K3Na6AsP2 (Immm)

This crystal was modelled from KNa2P (Fm-3m) by replacing 33.3% of the P by As in an ordered pattern.

The geometry is from r2SCAN (our DFT code, 500 eV cutoff) under symmetry constraints. Single-point runs followed with MVS (VASP). Values from PBEsol (our DFT code) and the machine-learned potential PET-OMat-S follow a separate relaxation.

Computing times, on virtual CPUs of a shared Intel Xeon server
Method | k-points | One run
r2SCAN (our DFT code) | 5×5×5 | 2.1 min on 1 CPU
PBEsol (our DFT code) | 5×5×5 | 74 s on 1 CPU
r2SCAN (our DFT code, second run) | 5×5×5 | 56 s on 1 CPU
MVS (VASP) | 5×5×5 | not given
HSEsol (VASP) | 3×3×3 | not given
HSE06 (our DFT code) | 3×3×3 | 67 s on 2 CPUs
PET-OMat-S | n/a | under 1 s on 1 CPU
One run is the wall time to compute the 12-atom cell from scratch, at fixed geometry with those k-points, plus any analysis of its bands, orbitals and charges, which differs between methods.

The formation energy's elemental references include orthorhombic P. MVS is the meta-GGA “made very simple”, a forerunner of SCAN.

Property | r2SCAN | PBEsol | PET-OMat-S | MVS
Band gap (eV) | 1.49 | 0.82 | n/a | 2.11
Formation energy (eV/atom) | −0.445 | −0.305 | −0.297 | n/a
Volume per atom (Å³) | 23.61 | 23.53 | 24.62 | n/a
Mean static permittivity | 15.1 | n/a | n/a | n/a
Bulk modulus (GPa) | n/a | 24 | 21 | n/a
Harmonic-mean electron mass (m_e) | 0.155 | 0.102 | n/a | 0.194
Harmonic-mean hole mass (m_e) | 0.39 | 0.27 | n/a | 0.48
Mean electronic permittivity | 5.99 | n/a | n/a | n/a

In r2SCAN the gap is direct in this ordered cell; the valence edge is mainly P p and As p. Local-orbital PBEsol in the program CP2K has no result, as its relaxation didn't settle in 14 steps.

At 0 K, r2SCAN finds no imaginary vibration at the zone centre.

The crystal is orthorhombic (Immm). Its primitive cell in extended XYZ format, in Å:
12
Lattice="0 3.6157 3.6157 7.228 0 0 -3.614 3.6125 -7.2282" pbc="T T T"
Na 1.769 1.808 1.808
Na 1.825 5.398 -1.782
Na 5.439 1.83 -1.83
Na 5.459 1.808 1.808
Na -1.825 5.398 -1.782
Na 1.789 1.83 -1.83
As 3.614 0 0
P 3.614 3.612 -3.612
P 0 3.617 -0.001
K 0 0 0
K 0 3.63 -3.63
K 3.614 3.598 0.017